Computed properties of ZrNbIn (I4mm)

This crystal was derived from HfNbIn (I4mm) by replacing Hf by Zr.

r2SCAN: meta-GGA DFT (our DFT code), gave the structure
HSE06: hybrid DFT (our DFT code), relaxed for itself

Computing times, on virtual CPUs of a shared Intel Xeon server
Method | k-points | One run
r2SCAN (our DFT code) | 12×12×12 | 1.9 min on 1 CPU
r2SCAN (VASP) | 12×12×12 | not given
mBEEF (VASP) | 12×12×12 | not given
r2SCAN+SOC (our DFT code) | 12×12×12 | 3 min on 1 CPU
HSE03 (our DFT code) | 10×10×10 | 69 s on 6 CPUs
HSE06 (our DFT code) | 10×10×10 | 76 s on 6 CPUs
One run is the wall time to compute the 3-atom cell from scratch, at fixed geometry with those k-points, plus any analysis of its bands, orbitals and charges, which differs between methods.

The plasma energy is the unscreened one, from the bands' slopes on the Fermi surface, which was sampled on a fine grid of its own, and not on the k-mesh. It is not the plasmon's energy, which is shifted by transitions between bands. Among metals that have been measured, Drude fits to optical data mostly come within 10% of such values for simple and noble metals. They are up to about 40% lower for transition metals and their compounds, and lower still for strongly correlated ones. The mean over directions is a root mean square. The product ρλ of resistivity and mean free path follows from the Fermi surface alone, which was sampled on a fine grid of its own, and not on the k-mesh. It assumes one mean free path λ for all electrons, and gives neither ρ nor λ by itself. The smaller it is, the less resistivity a thin film's or wire's surfaces add. As a guide to real films it is rough: among metals that have been measured, fits to resistivity against thickness match it for some, and are larger for most, at times tenfold. The mean over directions is a harmonic one. HSE06 tends to make a metal's bands too wide and its moments too large, so a GGA is often nearer to measurement.

Formation energy (eV/atom): r2SCAN gives −0.113, HSE06 gives −0.100
Volume per atom (Å³): r2SCAN gives 20.84, HSE06 gives 20.69
Drude plasma energy (mean over directions), in eV: r2SCAN gives 3.18
Resistivity times mean free path, ρλ (mean over directions), in 10⁻¹⁶ Ω m²: r2SCAN gives 14.1

It has no band gap in r2SCAN, and the states at the Fermi level are mainly Nb d and Zr d. It has none in HSE03 or HSE06 either.

At 0 K, PBEsol in our DFT code finds it unstable against strain.

The crystal is tetragonal (I4mm). Its primitive cell in JSON:
{"lattice_angstrom": [[0.0, -3.6003, 0.0], [-3.6003, 0.0, 0.0], [1.8001, -1.8001, -4.8232]], "species": ["Nb", "In", "Zr"], "fractional": [[0.339, 0.661, 0.322], [0.6788, 0.3212, 0.6424], [0.0016, 0.9984, 0.9968]]}